Computed properties of Hf2Rh2Au (P4/mbm)

The starting structure is a calculated one from the Alexandria database (agm003010349).

r2SCAN: meta-GGA DFT (our DFT code), gave the structure
HSE06: hybrid DFT (our DFT code), at the r2SCAN geometry
PBEsol: plane-wave DFT (our DFT code), relaxed for itself

Computing times, on virtual CPUs of a shared AMD EPYC server
Method | k-points | One run
r2SCAN (our DFT code) | 4×4×10 | 61 s on 1 CPU
r2SCAN (VASP) | 4×4×10 | not given
PBEsol (our DFT code) | 4×4×10 | 42 s on 1 CPU
r2SCAN+SOC (our DFT code) | 4×4×10 | 93 s on 2 CPUs
HSE06 (our DFT code) | 4×4×10 | 54 s on 8 CPUs
HSE12 (our DFT code) | 4×4×10 | 61 s on 8 CPUs
One run is the wall time to compute the 10-atom cell from scratch, at fixed geometry with those k-points, plus any analysis of its bands, orbitals and charges, which differs between methods.

HSE06 tends to make a metal's bands too wide and its moments too large, so a GGA is often nearer to measurement. The density of states is a broadened average over interpolated bands, and can be 20% or more from the value at the Fermi level itself.

The crystal is tetragonal (P4/mbm). Its primitive cell in JSON:
{"lattice_angstrom": [[7.4159, 0.0, 0.0], [0.0, 7.4159, 0.0], [0.0, 0.0, 3.203]], "species": ["Rh", "Rh", "Rh", "Rh", "Hf", "Hf", "Hf", "Hf", "Au", "Au"], "fractional": [[0.3643, 0.8643, 0.5], [0.6357, 0.1357, 0.5], [0.1357, 0.3643, 0.5], [0.8643, 0.6357, 0.5], [0.1643, 0.6643, 0.0], [0.8357, 0.3357, 0.0], [0.3357, 0.1643, 0.0], [0.6643, 0.8357, 0.0], [0.0, 0.0, 0.5], [0.5, 0.5, 0.5]]}

Property | r2SCAN | HSE06 | PBEsol
Formation energy (eV/atom) | −0.775 | n/a | −0.717
Volume per atom (Å³) | 17.61 | n/a | 17.29
Bulk modulus (GPa) | n/a | n/a | 181
Density of states at E_F (states/eV per atom) | 0.72 | 0.61 | 0.77

It has no band gap in r2SCAN, and the states at the Fermi level are mainly Hf d and Rh d. It has none in HSE06 or HSE12 either. With 6×6×13 k-points in place of 4×4×10, r2SCAN gives a density of states at E_F of 0.64 states/eV per atom.

At 0 K, PBEsol finds it unstable, with imaginary vibration at the zone centre (down to 58i cm⁻¹).